Relaxed structures: NbNiSi

Biaxial strain was applied to NbNiSi in the (111) plane. Positive strain is tensile. Indices refer to the conventional cell of the ordered crystal (F-43m). The atoms and the rest of the lattice relaxed, so that the only stress is the imposed one.

NbNiSi (F-43m), -0.75% biaxial strain in the (111) plane, relaxed in LDA (GPAW):
{"group": "R3m", "cell": {"a": 3.908, "c": 9.713}, "sites": [["Nb", "3a", 0, 0, 0.2491], ["Ni", "3a", 0, 0, 0.0006], ["Si", "3a", 0, 0, 0.7504]]}

NbNiSi (F-43m), -1.5% biaxial strain in the (111) plane, relaxed in LDA (GPAW):
{"group": "R3m", "cell": {"a": 3.878, "c": 9.788}, "sites": [["Nb", "3a", 0, 0, 0.2481], ["Ni", "3a", 0, 0, 0.0012], ["Si", "3a", 0, 0, 0.7506]]}

NbNiSi (F-43m), -2.25% biaxial strain in the (111) plane, relaxed in LDA (GPAW):
{"group": "R3m", "cell": {"a": 3.848, "c": 9.872}, "sites": [["Nb", "3a", 0, 0, 0.2471], ["Ni", "3a", 0, 0, 0.002], ["Si", "3a", 0, 0, 0.7508]]}

NbNiSi (F-43m), -2.25% biaxial strain in the (111) plane, other dimensions held, relaxed in LDA (GPAW):
{"group": "R3m", "cell": {"a": 3.848, "c": 9.644}, "sites": [["Nb", "3a", 0, 0, 0.2485], ["Ni", "3a", 0, 0, 0.0009], ["Si", "3a", 0, 0, 0.7506]]}
